Computed properties of Mg3Sb2O8 (Cmce)

Mg3Sb2O8 was derived from Mg3V2O8 (Cmce) by replacing V by Sb.

How was it computed?
Structure relaxed by r2SCAN in the program VASP. Also run on that structure: the hybrid HSE06 (VASP). Relaxed separately: PBEsol (VASP) and the machine-learned potential PET-OMat-S.

Computing times, on virtual CPUs of a shared Intel Xeon server
Method | k-points | One run
r2SCAN (VASP) | 4×4×3 | not given
r2SCAN (GPAW) | 4×4×3 | 29 min on 8 CPUs
PBEsol (VASP) | 4×4×3 | not given
MS-PBEl (VASP) | 4×4×3 | not given
mBJ (VASP) | 4×4×3 | not given
DD-PBE0 (VASP) | 3×3×2 | not given
HSE06 (VASP) | 3×3×2 | not given
PET-OMat-S | n/a | under 1 s on 1 CPU
One run is the wall time to compute the 26-atom cell from scratch, at fixed geometry with those k-points, plus any analysis of its bands, orbitals and charges, which differs between methods. One run of DD-PBE0 (VASP) leaves out the run for its permittivity.

Spin-orbit coupling is left out of the properties listed below, though the crystal holds Sb.

What does the calculation predict?
Band gap (eV): r2SCAN gives 2.27, HSE06 gives 3.43, PBEsol gives 1.50
Formation energy (eV/atom): r2SCAN gives −2.201, PBEsol gives −2.034
Volume per atom (Å³): r2SCAN gives 11.88, PBEsol gives 11.99, PET-OMat-S gives 12.42
Bulk modulus (GPa): PET-OMat-S gives 95
Harmonic-mean electron mass (m_e): r2SCAN gives 0.345, PBEsol gives 0.296

In r2SCAN the gap is indirect; the valence edge is mainly O p; the conduction edge is mainly O p, Sb s and O s. mBJ in the program VASP disagrees on the harmonic-mean electron mass, giving 0.476 m_e. The hybrid DD-PBE0 in the program VASP disagrees on the band gap, giving 4.30 eV.

What is known of its stability?
At 0 K, PET-OMat-S finds no imaginary vibration at the zone centre.

Where are the atoms?
The crystal is orthorhombic, Cmce (No. 64), with a = 6.141 Å, b = 11.728 Å, c = 8.580 Å. Its sites are O 8f (0, 0.4986, 0.255), 8f (0, 0.2570, 0.260), 16g (0.250, 0.3820, 0.012); Mg 4a (0, 0, 0), 8e (1/4, 0.3695, 1/4); Sb 8f (0, 0.1268, 0.386). Mg has 6 O at 2.03 to 2.16 Å; Sb has 4 O at 1.87 to 1.93 Å.